Magnetic moments of Rb2AgNiF6 (Fm-3m)

The starting structure is Materials Project mp-1110604.

VASP relaxed the atoms and the lattice in PBE+U, with PBE PAW potentials (F, Ni_pv, Rb_sv, Ag), a 520 eV cutoff, Gaussian smearing of 0.05 eV, U = 6.2 eV on Ni d and 5×5×5 k-points along the computed cell's own vectors. r2SCAN was run once at that geometry, with no U, from the same starting spins. The spins are collinear and spin–orbit coupling is left out, so no moment has an orbital part. An atom's moment is the part within a sphere round it, so the atoms' moments needn't add up to the cell's. In a test, such moments on V to Ni lay typically 0.2 to 0.4 μB from measured ordered moments. In a test, a search of spin orders like the one below ended with antiparallel spins for three in four known antiferromagnets, and with parallel ones for seven in eight ferromagnets.

Computing times, on virtual CPUs of a shared Intel Xeon server
Method | k-points | Work | Runs | Total CPU time
PBE+U (VASP) | 5×5×5 | 1 cell of 10 atoms, relaxed | 14 | 6.3 h
r2SCAN (VASP) | 5×5×5 | 1 cell of 10 atoms, fixed geometry | 1 | 17 min
A total includes any relaxation, mostly from another method's geometry, and further runs for band edges, spin states, other properties or references, whose cells and meshes can differ.

In a metal, r2SCAN tends to overstate moments. The PBE+U formation energy is against the pure elements, each relaxed by the same method but with no U on Ni. It includes the fitted corrections of Wang et al. (2021) that the Materials Project uses: −0.462 eV for each F and −2.541 eV for each Ni. In a test on known compounds, such values lay typically 0.05 eV per atom from measured enthalpies, and over 0.18 in one case of ten. It doesn't show whether the crystal is stable against other compounds.

Net spin moment of the 10-atom cell: PBE+U gives 1.00 μB, r2SCAN gives 1.00 μB
Formation energy: PBE+U gives −2.374 eV/atom
Volume: PBE+U gives 15.70 Å³ per atom

In PBE+U the state given has antiparallel spins that don't cancel, and no gap or one of under 0.1 eV. Its spins started with sizes of 1 μB on Ni. The crystal was first relaxed from a start with parallel spins, and two other patterns of signs were then tried at that geometry. The first state is the one given. The nearest other had antiparallel spins that cancel, and lay 99 meV per atom of Ni above it. An order that wasn't tried may lie lower. The relaxation kept the symmetry of the atoms and their starting spins. Any distortions of under 0.02 Å were then averaged out.

The crystal is cubic (Fm-3m). Its 10-atom cell in POSCAR format:
Rb2AgNiF6
1.0
0 4.2813 4.2813
4.2813 0 4.2813
4.2813 4.2813 0
F Ni Rb Ag
6 1 2 1
Direct
0.2351 0.2351 0.7649
0.2351 0.7649 0.7649
0.7649 0.7649 0.2351
0.2351 0.7649 0.2351
0.7649 0.2351 0.7649
0.7649 0.2351 0.2351
0 0 0
0.25 0.25 0.25
0.75 0.75 0.75
0.5 0.5 0.5

Spin moments in μB, in the same order of atoms:
PBE+U: −0.05 −0.05 −0.05 −0.05 −0.05 −0.05 1.74 0.00 0.00 −0.46
r2SCAN: −0.02 −0.02 −0.02 −0.02 −0.02 −0.02 1.51 0.00 0.00 −0.39